Relaxed structures: Ba2Zn2O2SeTe

Films of Ba2Zn2O2SeTe with (11-20) faces were cut to different thicknesses. Each has the bulk's composition, and bare surfaces. Indices refer to the conventional cell of the ordered crystal (P3m1). The in-plane lattice was held at the bulk's, and all atoms relaxed.

Ba2Zn2O2SeTe (P3m1), relaxed in HSE06:
{"group": "P3m1", "cell": {"a": 4.249, "c": 12.574}, "sites": [["Ba", "1a", 0, 0, 0.0011], ["Ba", "1b", "1/3", "2/3", 0.5189], ["O", "1c", "2/3", "1/3", 0.0597], ["O", "1c", "2/3", "1/3", 0.5779], ["Se", "1b", "1/3", "2/3", 0.7964], ["Te", "1a", 0, 0, 0.2962], ["Zn", "1c", "2/3", "1/3", 0.2106], ["Zn", "1c", "2/3", "1/3", 0.7283]]}

Ba2Zn2O2SeTe (P3m1), relaxed in r2SCAN+D3(BJ)-ATM:
{"group": "P3m1", "cell": {"a": 4.233, "c": 12.446}, "sites": [["Ba", "1a", 0, 0, 0.9997], ["Ba", "1b", "1/3", "2/3", 0.5178], ["O", "1c", "2/3", "1/3", 0.0596], ["O", "1c", "2/3", "1/3", 0.5783], ["Se", "1b", "1/3", "2/3", 0.7968], ["Te", "1a", 0, 0, 0.2962], ["Zn", "1c", "2/3", "1/3", 0.2113], ["Zn", "1c", "2/3", "1/3", 0.7296]]}

The (11-20) surface of Ba2Zn2O2SeTe (P3m1), 4.2 Å film, relaxed in HSE06:
16
Lattice="12.5731 0 0 0 7.3589 0 0 0 15.1051" pbc="T T F"
Te 8.722 3.763 6.141
Ba 6.277 1.127 6.482
Se 2.418 1.157 6.49
Ba 0.084 3.761 6.471
O 5.34 6.393 7.142
O 11.691 5.85 7.172
Zn 3.514 6.534 7.323
Zn 9.868 5.757 7.356
Zn 9.868 2.078 7.749
Zn 3.514 2.855 7.782
O 11.691 2.171 7.933
O 5.34 2.714 7.963
Ba 0.084 0.081 8.634
Se 2.418 4.836 8.615
Ba 6.277 4.806 8.623
Te 8.722 0.083 8.964

The (11-20) surface of Ba2Zn2O2SeTe (P3m1), 4.2 Å film, relaxed in PBEsol:
16
Lattice="12.3394 0 0 0 7.2909 0 0 0 15.1051" pbc="T T F"
Te 8.541 3.741 6.161
Se 2.36 1.137 6.493
Ba 6.162 1.105 6.465
Ba 0.088 3.732 6.455
O 11.494 5.829 7.14
O 5.258 6.295 7.111
Zn 3.442 6.463 7.323
Zn 9.679 5.721 7.354
Zn 9.679 2.075 7.751
Zn 3.442 2.817 7.782
O 11.494 2.184 7.965
O 5.258 2.65 7.995
Se 2.36 4.783 8.612
Ba 6.162 4.751 8.64
Ba 0.088 0.087 8.65
Te 8.541 0.096 8.944

The (11-20) surface of Ba2Zn2O2SeTe (P3m1), 4.2 Å film, relaxed in r2SCAN:
16
Lattice="12.5135 0 0 0 7.3594 0 0 0 15.1051" pbc="T T F"
Te 8.68 3.781 6.156
Ba 6.238 1.113 6.449
Ba 0.083 3.77 6.441
Se 2.412 1.142 6.5
O 5.315 6.367 7.132
O 11.64 5.874 7.162
Zn 3.496 6.524 7.328
Zn 9.822 5.772 7.359
Zn 9.822 2.093 7.746
Zn 3.496 2.845 7.777
O 11.64 2.194 7.943
O 5.315 2.687 7.973
Se 2.412 4.822 8.605
Ba 0.083 0.091 8.664
Ba 6.238 4.793 8.656
Te 8.68 0.102 8.949

The (11-20) surface of Ba2Zn2O2SeTe (P3m1), 4.2 Å film, relaxed in r2SCAN+D3(BJ)-ATM:
16
Lattice="12.4501 0 0 0 7.3333 0 0 0 15.1051" pbc="T T F"
Te 8.63 3.778 6.15
Ba 6.208 1.098 6.438
Ba 0.085 3.767 6.431
Se 2.397 1.129 6.488
O 5.293 6.323 7.123
O 11.586 5.873 7.154
Zn 3.477 6.488 7.325
Zn 9.77 5.766 7.355
Zn 9.77 2.1 7.75
Zn 3.477 2.821 7.78
O 11.586 2.206 7.951
O 5.293 2.656 7.982
Se 2.397 4.796 8.617
Ba 0.085 0.101 8.675
Ba 6.208 4.765 8.667
Te 8.63 0.111 8.955

The (11-20) surface of Ba2Zn2O2SeTe (P3m1), 6.3 Å film, relaxed in HSE06:
24
Lattice="12.5731 0 0 0 7.3589 0 0 0 17.2102" pbc="T T F"
Te 8.898 3.49 6.254
Se 2.564 1.336 6.512
Ba 5.973 1.286 6.47
Ba 12.515 3.624 6.495
O 11.761 5.861 6.805
O 5.301 6.391 6.836
Zn 9.939 5.736 6.943
Zn 3.491 6.548 7.082
Ba 0.043 0.018 8.605
Te 8.774 0.065 8.605
Zn 3.439 2.368 8.605
O 5.357 2.406 8.605
Zn 9.877 2.585 8.605
O 11.792 2.554 8.605
Se 2.475 4.88 8.605
Ba 6.244 4.888 8.605
Zn 3.491 6.548 10.128
Zn 9.939 5.736 10.267
O 11.761 5.861 10.405
O 5.301 6.391 10.374
Se 2.564 1.336 10.698
Ba 5.973 1.286 10.74
Ba 12.515 3.624 10.716
Te 8.898 3.49 10.956

The (11-20) surface of Ba2Zn2O2SeTe (P3m1), 6.3 Å film, relaxed in PBEsol:
24
Lattice="12.3394 0 0 0 7.2909 0 0 0 17.2102" pbc="T T F"
Te 8.725 3.46 6.279
Se 2.507 1.314 6.531
Ba 5.854 1.27 6.472
Ba 12.286 3.597 6.495
O 11.554 5.832 6.806
O 5.218 6.303 6.84
Zn 9.743 5.681 7.003
Zn 3.422 6.485 7.141
Ba 0.049 0.04 8.605
Te 8.591 0.1 8.605
Zn 3.362 2.337 8.605
O 5.279 2.366 8.605
Zn 9.687 2.589 8.605
O 11.6 2.552 8.605
Se 2.406 4.801 8.605
Ba 6.154 4.821 8.605
Zn 3.422 6.485 10.07
Zn 9.743 5.681 10.207
O 11.554 5.832 10.404
O 5.218 6.303 10.371
Se 2.507 1.314 10.679
Ba 5.854 1.27 10.738
Ba 12.286 3.597 10.715
Te 8.725 3.46 10.931

The (11-20) surface of Ba2Zn2O2SeTe (P3m1), 6.3 Å film, relaxed in r2SCAN:
24
Lattice="12.5135 0 0 0 7.3594 0 0 0 17.2102" pbc="T T F"
Te 8.851 3.509 6.263
Se 2.545 1.317 6.523
Ba 5.952 1.274 6.451
Ba 12.473 3.638 6.479
O 11.703 5.88 6.798
O 5.271 6.371 6.829
Zn 9.89 5.735 6.976
Zn 3.473 6.548 7.116
Ba 0.039 0.044 8.605
Te 8.733 0.082 8.605
Zn 3.419 2.343 8.605
O 5.331 2.38 8.605
Zn 9.827 2.61 8.605
O 11.737 2.582 8.605
Se 2.465 4.864 8.605
Ba 6.218 4.863 8.605
Zn 3.473 6.548 10.095
Zn 9.89 5.735 10.234
O 11.703 5.88 10.413
O 5.271 6.371 10.381
Se 2.545 1.317 10.687
Ba 12.473 3.638 10.731
Ba 5.952 1.274 10.759
Te 8.851 3.509 10.947

The (11-20) surface of Ba2Zn2O2SeTe (P3m1), 6.3 Å film, relaxed in r2SCAN+D3(BJ)-ATM:
24
Lattice="12.4501 0 0 0 7.3333 0 0 0 17.2102" pbc="T T F"
Te 8.801 3.501 6.262
Ba 5.925 1.264 6.447
Se 2.528 1.308 6.523
Ba 12.415 3.629 6.474
O 11.649 5.873 6.789
O 5.248 6.333 6.822
Zn 9.838 5.726 6.973
Zn 3.452 6.514 7.115
Ba 0.04 0.053 8.605
Te 8.683 0.09 8.605
Zn 3.399 2.332 8.605
O 5.309 2.36 8.605
Zn 9.774 2.61 8.605
O 11.681 2.585 8.605
Se 2.445 4.836 8.605
Ba 6.192 4.836 8.605
Zn 3.452 6.514 10.096
Zn 9.838 5.726 10.237
O 11.649 5.873 10.421
O 5.248 6.333 10.388
Se 2.528 1.308 10.687
Ba 12.415 3.629 10.736
Ba 5.925 1.264 10.763
Te 8.801 3.501 10.948

The (11-20) surface of Ba2Zn2O2SeTe (P3m1), 8.4 Å film, relaxed in HSE06:
32
Lattice="12.5731 0 0 0 7.3589 0 0 0 19.3152" pbc="T T F"
Te 8.868 3.542 6.128
Ba 6.005 1.301 6.448
Ba 12.57 3.614 6.445
Se 2.51 1.307 6.54
O 11.785 5.794 6.946
O 5.3 6.46 6.94
Zn 9.953 5.682 7.029
Zn 3.485 6.587 7.217
Zn 9.874 2.53 8.388
Zn 3.45 2.401 8.544
O 5.35 2.407 8.541
O 11.769 2.523 8.473
Te 8.825 0.032 8.63
Ba 12.545 0.046 8.642
Ba 6.147 4.864 8.597
Se 2.537 4.877 8.657
Se 2.537 1.198 10.658
Ba 6.147 1.184 10.718
Te 8.825 3.712 10.685
Ba 12.545 3.726 10.673
Zn 3.45 6.081 10.772
O 5.35 6.086 10.774
O 11.769 6.202 10.842
Zn 9.874 6.209 10.927
Zn 3.485 2.907 12.099
Zn 9.953 2.003 12.286
O 11.785 2.114 12.369
O 5.3 2.78 12.375
Se 2.51 4.986 12.775
Ba 6.005 4.981 12.867
Ba 12.57 7.293 12.87
Te 8.868 7.221 13.187

The (11-20) surface of Ba2Zn2O2SeTe (P3m1), 8.4 Å film, relaxed in PBEsol:
32
Lattice="12.3394 0 0 0 7.2909 0 0 0 19.3152" pbc="T T F"
Te 8.69 3.51 6.171
Ba 12.329 3.572 6.449
Ba 5.877 1.299 6.459
Se 2.455 1.295 6.578
O 11.589 5.756 6.945
O 5.219 6.379 6.927
Zn 9.766 5.625 7.078
Zn 3.419 6.526 7.256
Zn 9.676 2.532 8.419
O 11.569 2.516 8.488
Te 8.652 0.048 8.638
Zn 3.373 2.366 8.578
O 5.27 2.365 8.565
Ba 6.044 4.805 8.597
Ba 12.32 0.058 8.653
Se 2.479 4.816 8.662
Se 2.479 1.171 10.653
Ba 6.044 1.16 10.718
Te 8.652 3.693 10.677
Ba 12.32 3.704 10.662
Zn 3.373 6.011 10.738
O 5.27 6.011 10.751
O 11.569 6.161 10.827
Zn 9.676 6.177 10.897
Zn 3.419 2.88 12.059
Zn 9.766 1.979 12.238
O 11.589 2.11 12.37
O 5.219 2.734 12.388
Se 2.455 4.94 12.737
Ba 5.877 4.944 12.857
Ba 12.329 7.217 12.866
Te 8.69 7.155 13.144

The (11-20) surface of Ba2Zn2O2SeTe (P3m1), 8.4 Å film, relaxed in r2SCAN:
32
Lattice="12.5135 0 0 0 7.3594 0 0 0 19.3152" pbc="T T F"
Te 8.814 3.568 6.141
Ba 5.978 1.297 6.428
Ba 0.009 3.618 6.421
Se 2.49 1.291 6.56
O 5.272 6.447 6.927
O 11.736 5.801 6.951
Zn 9.912 5.681 7.06
Zn 3.469 6.588 7.241
Zn 9.818 2.549 8.388
O 5.322 2.386 8.542
O 11.708 2.54 8.462
Te 8.788 0.045 8.626
Zn 3.428 2.38 8.556
Ba 6.123 4.847 8.593
Ba 12.49 0.063 8.655
Se 2.53 4.867 8.653
Se 2.53 1.187 10.662
Ba 6.123 1.167 10.722
Te 8.788 3.725 10.689
Ba 12.49 3.743 10.66
Zn 3.428 6.06 10.759
O 5.322 6.066 10.773
Zn 9.818 6.229 10.927
O 11.708 6.22 10.853
Zn 3.469 2.909 12.075
Zn 9.912 2.001 12.255
O 11.736 2.122 12.364
O 5.272 2.768 12.388
Se 2.49 4.971 12.755
Ba 5.978 4.977 12.888
Ba 0.009 7.298 12.894
Te 8.814 7.247 13.174

The (11-20) surface of Ba2Zn2O2SeTe (P3m1), 8.4 Å film, relaxed in r2SCAN+D3(BJ)-ATM:
32
Lattice="12.4501 0 0 0 7.3333 0 0 0 19.3152" pbc="T T F"
Te 8.763 3.558 6.145
Ba 5.95 1.289 6.427
Ba 0.014 3.608 6.419
Se 2.474 1.284 6.564
O 11.683 5.794 6.94
O 5.248 6.41 6.915
Zn 9.861 5.669 7.06
Zn 3.449 6.556 7.24
Zn 9.764 2.548 8.395
O 5.3 2.368 8.547
O 11.652 2.541 8.465
Te 8.738 0.05 8.628
Zn 3.408 2.369 8.562
Ba 6.096 4.823 8.591
Ba 12.429 0.069 8.656
Se 2.512 4.843 8.655
Se 2.512 1.176 10.66
Ba 6.096 1.156 10.724
Te 8.738 3.717 10.687
Ba 12.429 3.736 10.659
Zn 3.408 6.035 10.753
O 5.3 6.035 10.769
Zn 9.764 6.215 10.92
O 11.652 6.207 10.851
Zn 3.449 2.889 12.075
Zn 9.861 2.003 12.256
O 11.683 2.127 12.375
O 5.248 2.743 12.401
Se 2.474 4.951 12.751
Ba 5.95 4.955 12.889
Ba 0.014 7.275 12.897
Te 8.763 7.224 13.17

The (11-20) surface of Ba2Zn2O2SeTe (P3m1), 10.5 Å film, relaxed in HSE06:
40
Lattice="12.5731 0 0 0 7.3589 0 0 0 21.4203" pbc="T T F"
Te 8.892 3.516 6.137
Ba 5.968 1.316 6.451
Ba 12.564 3.602 6.458
Se 2.528 1.319 6.567
O 11.785 5.801 6.885
Zn 9.953 5.698 6.966
O 5.288 6.464 6.952
Zn 3.478 6.582 7.247
Zn 9.896 2.525 8.419
Te 8.787 0.057 8.535
O 11.794 2.517 8.515
Ba 0.018 0.032 8.585
Zn 3.441 2.419 8.599
O 5.345 2.432 8.56
Ba 6.21 4.866 8.571
Se 2.492 4.868 8.671
Se 2.61 1.213 10.71
Ba 6.011 1.159 10.71
Te 8.893 3.65 10.71
Ba 12.457 3.738 10.71
O 5.35 6.048 10.71
Zn 3.465 6.059 10.71
Zn 9.87 6.182 10.71
O 11.755 6.197 10.71
Se 2.492 4.868 12.75
Ba 0.018 0.032 12.836
Zn 3.441 2.419 12.821
Ba 6.21 4.866 12.85
Te 8.787 0.057 12.885
O 5.345 2.432 12.86
O 11.794 2.517 12.905
Zn 9.896 2.525 13.001
Zn 3.478 6.582 14.173
Zn 9.953 5.698 14.454
O 11.785 5.801 14.536
O 5.288 6.464 14.468
Se 2.528 1.319 14.853
Ba 5.968 1.316 14.97
Ba 12.564 3.602 14.962
Te 8.892 3.516 15.283

The (11-20) surface of Ba2Zn2O2SeTe (P3m1), 10.5 Å film, relaxed in PBEsol:
40
Lattice="12.3394 0 0 0 7.2909 0 0 0 21.4203" pbc="T T F"
Te 8.714 3.483 6.19
Ba 5.846 1.312 6.465
Ba 12.327 3.564 6.47
Se 2.471 1.304 6.608
O 11.584 5.765 6.895
Zn 9.761 5.641 7.031
O 5.207 6.386 6.958
Zn 3.412 6.523 7.306
Zn 9.706 2.517 8.446
O 11.6 2.505 8.531
Ba 0.023 0.04 8.607
Te 8.612 0.072 8.562
Zn 3.363 2.392 8.624
O 5.264 2.399 8.575
Ba 6.107 4.811 8.588
Se 2.433 4.809 8.694
Ba 5.901 1.142 10.71
Se 2.551 1.198 10.71
Te 8.723 3.613 10.71
Ba 12.237 3.706 10.71
Zn 3.384 6.004 10.71
O 5.266 5.979 10.71
Zn 9.666 6.127 10.71
O 11.548 6.142 10.71
Se 2.433 4.809 12.727
Ba 0.023 0.04 12.813
Zn 3.363 2.392 12.797
O 5.264 2.399 12.845
Ba 6.107 4.811 12.832
Te 8.612 0.072 12.859
O 11.6 2.505 12.889
Zn 9.706 2.517 12.974
Zn 3.412 6.523 14.114
Zn 9.761 5.641 14.389
O 11.584 5.765 14.525
O 5.207 6.386 14.462
Se 2.471 1.304 14.813
Ba 5.846 1.312 14.956
Ba 12.327 3.564 14.95
Te 8.714 3.483 15.23

The (11-20) surface of Ba2Zn2O2SeTe (P3m1), 10.5 Å film, relaxed in r2SCAN:
40
Lattice="12.5135 0 0 0 7.3594 0 0 0 21.4203" pbc="T T F"
Te 8.841 3.534 6.151
Ba 5.94 1.315 6.425
Ba 0.004 3.605 6.435
Se 2.51 1.306 6.584
O 11.733 5.812 6.874
O 5.259 6.455 6.938
Zn 9.908 5.695 6.993
Zn 3.461 6.586 7.274
Zn 9.846 2.539 8.42
Te 8.752 0.065 8.536
O 11.738 2.532 8.506
Ba 0.017 0.042 8.588
Zn 3.419 2.406 8.606
O 5.317 2.418 8.554
Ba 6.182 4.855 8.567
Se 2.486 4.862 8.673
Se 2.594 1.211 10.71
Ba 5.992 1.152 10.71
Te 8.855 3.651 10.71
Ba 12.414 3.74 10.71
O 5.32 6.041 10.71
Zn 3.44 6.053 10.71
Zn 9.811 6.182 10.71
O 11.692 6.197 10.71
Se 2.486 4.862 12.747
Ba 0.017 0.042 12.832
Zn 3.419 2.406 12.814
Te 8.752 0.065 12.884
O 5.317 2.418 12.866
O 11.738 2.532 12.914
Ba 6.182 4.855 12.854
Zn 9.846 2.539 13
Zn 3.461 6.586 14.147
Zn 9.908 5.695 14.428
O 11.733 5.812 14.546
O 5.259 6.455 14.482
Se 2.51 1.306 14.836
Ba 5.94 1.315 14.995
Ba 0.004 3.605 14.985
Te 8.841 3.534 15.27

The (11-20) surface of Ba2Zn2O2SeTe (P3m1), 10.5 Å film, relaxed in r2SCAN+D3(BJ)-ATM:
40
Lattice="12.4501 0 0 0 7.3333 0 0 0 21.4203" pbc="T T F"
Te 8.791 3.524 6.158
Ba 5.914 1.307 6.426
Ba 0.009 3.596 6.436
Se 2.494 1.3 6.59
O 11.678 5.805 6.869
O 5.236 6.417 6.931
Zn 9.856 5.684 6.998
Zn 3.442 6.554 7.277
Zn 9.793 2.535 8.426
Te 8.702 0.069 8.544
O 11.683 2.53 8.508
Ba 0.02 0.046 8.595
Zn 3.398 2.397 8.613
O 5.294 2.403 8.557
Ba 6.155 4.832 8.572
Se 2.467 4.84 8.68
Ba 5.968 1.146 10.71
Se 2.575 1.204 10.71
Te 8.805 3.638 10.71
Ba 12.357 3.726 10.71
Zn 3.418 6.034 10.71
O 5.295 6.015 10.71
Zn 9.756 6.16 10.71
O 11.635 6.176 10.71
Se 2.467 4.84 12.74
Ba 0.02 0.046 12.825
Zn 3.398 2.397 12.808
Ba 6.155 4.832 12.849
Te 8.702 0.069 12.876
O 5.294 2.403 12.863
O 11.683 2.53 12.912
Zn 9.793 2.535 12.994
Zn 3.442 6.554 14.143
Zn 9.856 5.684 14.423
O 5.236 6.417 14.489
O 11.678 5.805 14.552
Se 2.494 1.3 14.831
Ba 5.914 1.307 14.994
Ba 0.009 3.596 14.985
Te 8.791 3.524 15.262
